Computed properties of GdScIr4 (F-43m)

This crystal was derived from LaScIr4 (F-43m; itself made from ScIr2 by substitution) by replacing La by Gd.

Method
PBEsol: plane-wave DFT (VASP), gave the structure
PET-OMat-S: machine-learned potential, relaxed for itself
r2SCAN: meta-GGA DFT (VASP), at the PBEsol geometry

Computing times, on virtual CPUs of a shared server
Method | k-points | One run
PBEsol (VASP) | 9×9×9 | 90 s on 6 CPUs
r2SCAN (VASP) | 9×9×9 | 4.1 min on 6 CPUs
PET-OMat-S | n/a | 1.1 s on 1 CPU
One run is the wall time to compute the 6-atom cell from scratch, at fixed geometry with those k-points, plus any analysis of its bands, orbitals and charges, which differs between methods.

The density of states is a broadened average over interpolated bands, and can be 20% or more from the value at the Fermi level itself. PBEsol: Without U the 4f levels lie too near the Fermi level. r2SCAN: Without U the 4f levels lie too near the Fermi level. Bulk GdScIr4 was computed with parallel spins. At its relaxed geometry under PBEsol, one antiparallel start ends within 15 meV per magnetic atom, so the true order is left open.

Properties
Property | Method and value
Formation energy (eV/atom) | PBEsol gives −0.740, PET-OMat-S gives −0.757
Spin moment per atom (μB) | PBEsol gives 1.17, r2SCAN gives 1.17
Volume per atom (Å³) | PBEsol gives 17.07, PET-OMat-S gives 17.65
Bulk modulus (GPa) | PET-OMat-S gives 200
Density of states at E_F (states/eV per atom) | PBEsol gives 0.64, r2SCAN gives 0.57

It has no band gap in PBEsol, and the states at the Fermi level are mainly Ir d.

Stability
At 0 K, PET-OMat-S finds no imaginary vibration in a supercell of 48 atoms.

Structure
The crystal is cubic (F-43m). Its primitive cell in POSCAR format:
GdScIr4
1.0
0 3.7137 3.7137
3.7137 0 3.7137
3.7137 3.7137 0
Sc Gd Ir
1 1 4
Direct
0 0 0
0.75 0.75 0.75
0.8758 0.3747 0.3747
0.3747 0.3747 0.3747
0.3747 0.3747 0.8758
0.3747 0.8758 0.3747